Relaxed structures: Ta2Co2AlAs

The Al and As atoms of Ta2Co2AlAs were arranged in different patterns on the sites that they share. All patterns used one cell of 24 atoms with 8 of these sites, and the atoms and the lattice relaxed.

Ta2Co2AlAs (Fdd2), relaxed in HSE06 (VASP):
{"group": "Fdd2", "cell": {"a": 7.977, "b": 7.98, "c": 11.336}, "sites": [["Al", "8a", 0, 0, 0], ["As", "8a", 0, 0, 0.5], ["Co", "16b", 0.0039, 0.2539, 0.875], ["Ta", "8a", 0, 0, 0.2464], ["Ta", "8a", 0, 0, 0.7536]]}

Ta2Co2AlAs (started in Fdd2), relaxed in PBEsol (GPAW):
{"group": "I-42d", "cell": {"a": 5.661, "c": 11.374}, "sites": [["Al", "4a", 0, 0, 0], ["As", "4b", 0, 0, 0.5], ["Co", "8d", 0.2423, 0.25, 0.625], ["Ta", "8c", 0, 0, 0.2465]]}

Ta2Co2AlAs (started in Fdd2), relaxed in r2SCAN (VASP):
{"group": "I-42d", "cell": {"a": 5.673, "c": 11.405}, "sites": [["Al", "4a", 0, 0, 0], ["As", "4b", 0, 0, 0.5], ["Co", "8d", 0.2431, 0.25, 0.625], ["Ta", "8c", 0, 0, 0.2462]]}

Ta2Co2AlAs (Pmm2), relaxed in HSE06 (VASP):
{"group": "Pmm2", "cell": {"a": 3.997, "b": 3.999, "c": 5.645}, "sites": [["Al", "1d", 0.5, 0.5, 0.4999], ["As", "1a", 0, 0, 0.0001], ["Co", "1b", 0, 0.5, 0.2404], ["Co", "1c", 0.5, 0, 0.7595], ["Ta", "1a", 0, 0, 0.5001], ["Ta", "1d", 0.5, 0.5, 0.9999]]}

Ta2Co2AlAs (Pmm2), relaxed in PBEsol (GPAW):
{"group": "Pmm2", "cell": {"a": 4.01, "b": 4.011, "c": 5.666}, "sites": [["Al", "1d", 0.5, 0.5, 0.4999], ["As", "1a", 0, 0, 0], ["Co", "1b", 0, 0.5, 0.2409], ["Co", "1c", 0.5, 0, 0.759], ["Ta", "1a", 0, 0, 0.5001], ["Ta", "1d", 0.5, 0.5, 0]]}

Ta2Co2AlAs (Pmm2), relaxed in r2SCAN (VASP):
{"group": "Pmm2", "cell": {"a": 4.02, "b": 4.02, "c": 5.679}, "sites": [["Al", "1d", 0.5, 0.5, 0.5], ["As", "1a", 0, 0, 0], ["Co", "1b", 0, 0.5, 0.2413], ["Co", "1c", 0.5, 0, 0.7587], ["Ta", "1a", 0, 0, 0.5001], ["Ta", "1d", 0.5, 0.5, 0]]}

Ta2Co2AlAs (Ama2), relaxed in PBEsol (GPAW):
{"group": "Ama2", "cell": {"a": 8.011, "b": 8.014, "c": 11.358}, "sites": [["Al", "4a", 0, 0, 0.9998], ["Al", "4b", 0.25, 0.2493, 0.7498], ["As", "4a", 0, 0, 0.5008], ["As", "4b", 0.25, 0.2513, 0.25], ["Co", "4b", 0.25, 0.0038, 0.3757], ["Co", "4b", 0.25, 0.496, 0.3745], ["Co", "8c", 0.0039, 0.2514, 0.125], ["Ta", "4a", 0, 0, 0.2484], ["Ta", "4a", 0, 0, 0.7517], ["Ta", "4b", 0.25, 0.2459, 0.9961], ["Ta", "4b", 0.25, 0.2521, 0.5031]]}

Ta2Co2AlAs (Ama2), relaxed in r2SCAN (VASP):
{"group": "Ama2", "cell": {"a": 8.029, "b": 8.034, "c": 11.387}, "sites": [["Al", "4a", 0, 0, 0.9998], ["Al", "4b", 0.25, 0.2493, 0.7498], ["As", "4a", 0, 0, 0.5009], ["As", "4b", 0.25, 0.2515, 0.25], ["Co", "4b", 0.25, 0.0035, 0.3755], ["Co", "4b", 0.25, 0.4964, 0.3748], ["Co", "8c", 0.0035, 0.2509, 0.125], ["Ta", "4a", 0, 0, 0.2481], ["Ta", "4a", 0, 0, 0.7521], ["Ta", "4b", 0.25, 0.245, 0.9958], ["Ta", "4b", 0.25, 0.2526, 0.5033]]}

Ta2Co2AlAs (Pmn21), relaxed in HSE06 (VASP):
{"group": "Pmn2_1", "cell": {"a": 3.997, "b": 8.005, "c": 5.642}, "sites": [["Al", "2a", 0, 0.8759, 0.9955], ["As", "2a", 0, 0.3753, 0.0044], ["Co", "2a", 0, 0.1299, 0.2462], ["Co", "2a", 0, 0.6206, 0.2552], ["Ta", "2a", 0, 0.3703, 0.5051], ["Ta", "2a", 0, 0.8793, 0.4937]]}

Ta2Co2AlAs (Pmn21), relaxed in PBEsol (GPAW):
{"group": "Pmn2_1", "cell": {"a": 4.011, "b": 8.028, "c": 5.662}, "sites": [["Al", "2a", 0, 0.8758, 0.9956], ["As", "2a", 0, 0.3749, 0.0044], ["Co", "2a", 0, 0.1298, 0.2459], ["Co", "2a", 0, 0.6208, 0.2551], ["Ta", "2a", 0, 0.3709, 0.5054], ["Ta", "2a", 0, 0.8788, 0.4936]]}

Ta2Co2AlAs (Pmn21), relaxed in r2SCAN (VASP):
{"group": "Pmn2_1", "cell": {"a": 4.021, "b": 8.049, "c": 5.675}, "sites": [["Al", "2a", 0, 0.8759, 0.9954], ["As", "2a", 0, 0.3751, 0.0047], ["Co", "2a", 0, 0.1295, 0.2464], ["Co", "2a", 0, 0.6212, 0.2547], ["Ta", "2a", 0, 0.3702, 0.5053], ["Ta", "2a", 0, 0.8795, 0.4935]]}
